Tetragonal Ti4Ru5Al from first principles

The starting structure is a calculated one from the Open Quantum Materials Database.

Our DFT code relaxed the cell in r2SCAN, with our DFT code's soft PAW datasets, plane waves to 500 eV, Gaussian smearing of 0.1 eV. A copy was also relaxed with PBEsol (our DFT code), the machine-learned potential PET-MAD-S 1.6 and the hybrid HSE06 (our DFT code).

Computing times, on virtual CPUs of a shared AMD EPYC server
Method | k-points | One run
r2SCAN (our DFT code) | 10×10×2 | 42 s on 1 CPU
r2SCAN (VASP) | 10×10×2 | not given
PBEsol (our DFT code) | 10×10×2 | 40 s on 1 CPU
OFR2 (VASP) | 10×10×2 | not given
r2SCAN+SOC (our DFT code) | 10×10×2 | 63 s on 2 CPUs
HSE06 (our DFT code) | 10×10×2 | 36 s on 6 CPUs
HSE12s (our DFT code) | 10×10×2 | 34 s on 6 CPUs
PET-MAD-S 1.6 | n/a | under 1 s on 1 CPU
One run is the wall time to compute the 10-atom cell from scratch, at fixed geometry with those k-points, plus any analysis of its bands, orbitals and charges, which differs between methods.

HSE06 tends to make a metal's bands too wide and its moments too large, so a GGA is often nearer to measurement. The density of states is a broadened average over interpolated bands, and can be 20% or more from the value at the Fermi level itself.

Method | Formation energy (eV/atom) | Bulk modulus (GPa) | Density of states within 0.4 eV of E_F (states/eV per atom) | Shear modulus (GPa)
r2SCAN | −0.859 | n/a | 0.28 | n/a
PBEsol | −0.765 | 230 | 0.31 | 114
PET-MAD-S 1.6 | −0.845 | 174 | n/a | 100
HSE06 | −1.028 | 241 | 0.19 | 128

At 0 K, PBEsol finds no imaginary vibration at the zone centre.

{"space_group": "P4/mmm (No. 123)", "abc_angstrom": [3.056, 3.056, 15.205], "angles": [90, 90, 90], "sites": [["Al", "1b", 0, 0, 0.5], ["Ti", "2g", 0, 0, 0.102], ["Ti", "2g", 0, 0, 0.3061], ["Ru", "1c", 0.5, 0.5, 0], ["Ru", "2h", 0.5, 0.5, 0.2006], ["Ru", "2h", 0.5, 0.5, 0.401]]}